Relaxed structures: In2PAs

In In2PAs, every In atom was replaced by Al or Ga. Each began in the structure of In2PAs, and the atoms and the lattice relaxed within its symmetry.

In2PAs (P3m1), relaxed in PBEsol+D3 (GPAW):
{"group": "P3m1", "cell": {"a": 4.187, "c": 13.77}, "sites": [["As", "1a", 0, 0, 0.94], ["As", "1c", "2/3", "1/3", 0.6834], ["In", "1a", 0, 0, 0.2503], ["In", "1a", 0, 0, 0.7505], ["In", "1c", "2/3", "1/3", 0.0073], ["In", "1c", "2/3", "1/3", 0.4935], ["P", "1a", 0, 0, 0.4348], ["P", "1c", "2/3", "1/3", 0.1913]]}

Al2PAs (P3m1), relaxed in r2SCAN (VASP):
{"group": "P3m1", "cell": {"a": 3.932, "c": 12.932}, "sites": [["Al", "1a", 0, 0, 0.2504], ["Al", "1a", 0, 0, 0.7503], ["Al", "1c", "2/3", "1/3", 0.0073], ["Al", "1c", "2/3", "1/3", 0.4933], ["As", "1a", 0, 0, 0.9404], ["As", "1c", "2/3", "1/3", 0.6837], ["P", "1a", 0, 0, 0.4345], ["P", "1c", "2/3", "1/3", 0.1912]]}

Al2PAs (P3m1), relaxed in PBEsol+D3 (GPAW):
{"group": "P3m1", "cell": {"a": 3.916, "c": 12.897}, "sites": [["Al", "1a", 0, 0, 0.2504], ["Al", "1a", 0, 0, 0.7504], ["Al", "1c", "2/3", "1/3", 0.0078], ["Al", "1c", "2/3", "1/3", 0.493], ["As", "1a", 0, 0, 0.9403], ["As", "1c", "2/3", "1/3", 0.6832], ["P", "1a", 0, 0, 0.4344], ["P", "1c", "2/3", "1/3", 0.1915]]}

Ga2PAs (P3m1), relaxed in r2SCAN (VASP):
{"group": "P3m1", "cell": {"a": 3.917, "c": 12.92}, "sites": [["As", "1a", 0, 0, 0.9404], ["As", "1c", "2/3", "1/3", 0.6838], ["Ga", "1a", 0, 0, 0.2505], ["Ga", "1a", 0, 0, 0.7506], ["Ga", "1c", "2/3", "1/3", 0.0074], ["Ga", "1c", "2/3", "1/3", 0.4934], ["P", "1a", 0, 0, 0.4342], ["P", "1c", "2/3", "1/3", 0.1907]]}

Ga2PAs (P3m1), relaxed in PBEsol+D3 (GPAW):
{"group": "P3m1", "cell": {"a": 3.915, "c": 12.926}, "sites": [["As", "1a", 0, 0, 0.94], ["As", "1c", "2/3", "1/3", 0.6836], ["Ga", "1a", 0, 0, 0.2505], ["Ga", "1a", 0, 0, 0.7506], ["Ga", "1c", "2/3", "1/3", 0.0072], ["Ga", "1c", "2/3", "1/3", 0.4939], ["P", "1a", 0, 0, 0.4344], ["P", "1c", "2/3", "1/3", 0.1908]]}

Ga2PAs (P3m1), held on the lattice of In2PAs, relaxed in r2SCAN (VASP):
{"group": "P3m1", "cell": {"a": 4.238, "c": 13.929}, "sites": [["As", "1a", 0, 0, 0.9418], ["As", "1c", "2/3", "1/3", 0.6849], ["Ga", "1a", 0, 0, 0.2503], ["Ga", "1a", 0, 0, 0.75], ["Ga", "1c", "2/3", "1/3", 0.0074], ["Ga", "1c", "2/3", "1/3", 0.4929], ["P", "1a", 0, 0, 0.4333], ["P", "1c", "2/3", "1/3", 0.1903]]}

Ga2PAs (P3m1), held on the lattice of In2PAs, relaxed in PBEsol+D3 (GPAW):
{"group": "P3m1", "cell": {"a": 4.187, "c": 13.772}, "sites": [["As", "1a", 0, 0, 0.9413], ["As", "1c", "2/3", "1/3", 0.6847], ["Ga", "1a", 0, 0, 0.2502], ["Ga", "1a", 0, 0, 0.7501], ["Ga", "1c", "2/3", "1/3", 0.0071], ["Ga", "1c", "2/3", "1/3", 0.4933], ["P", "1a", 0, 0, 0.4338], ["P", "1c", "2/3", "1/3", 0.1905]]}
